Computed properties of Hg2MgSeTe2 (Imm2)

Hg2MgSeTe2 was built from Hg2ZnSeTe2 (Imm2; itself made from HgTe by substitution) by replacing Zn by Mg.

We optimised the atoms and lattice with plane-wave PBEsol in GPAW, keeping the symmetry. We then ran the hybrid HSE06 (VASP) and r2SCAN (VASP) on the result. For comparison we relaxed it with the machine-learned potential PET-OMat-S.

Computing times, on virtual CPUs of a shared server
Method | k-points | One run
PBEsol (GPAW) | 6×6×6 | 3.1 min on 8 CPUs
r2SCAN (VASP) | 6×6×6 | not given
HSE06 (VASP) | 3×3×3 | not given
PET-OMat-S | n/a | under 1 s on 1 CPU
One run is the wall time to compute the 6-atom cell from scratch, at fixed geometry with those k-points, plus any analysis of its bands, orbitals and charges, which differs between methods.

Spin-orbit coupling is left out of the properties listed below, though the crystal holds Hg and Te.

The crystal is orthorhombic (Imm2). Its primitive cell in POSCAR format:
Hg2MgSeTe2
1.0
0 -4.5214 0
-4.5161 0 0
-2.258 2.2607 -9.3602
Mg Se Te Hg
1 1 2 2
Direct
0.3431 0.6569 0.6862
0.9115 0.5885 0.8231
0.2567 0.2433 0.5133
0.579 0.921 0.1581
0.9913 0.0087 0.9827
0.6683 0.3317 0.3366

Mg has 2 Se at 2.60 and 2 Te at 2.78 Å.

Band gap (eV): PBEsol gives 0.03, HSE06 gives 0.74, r2SCAN gives 0.36
Formation energy (eV/atom): PBEsol gives −0.444, PET-OMat-S gives −0.449
Volume per atom (Å³): PBEsol gives 31.85, PET-OMat-S gives 33.64
Bulk modulus (GPa): PET-OMat-S gives 36

The PBEsol gap is so narrow that the bands may be crossed or inverted. Local-orbital PBE in the program CP2K has no result, as it failed a test of convergence.

At 0 K, PET-OMat-S finds no imaginary vibration in a supercell of 24 atoms.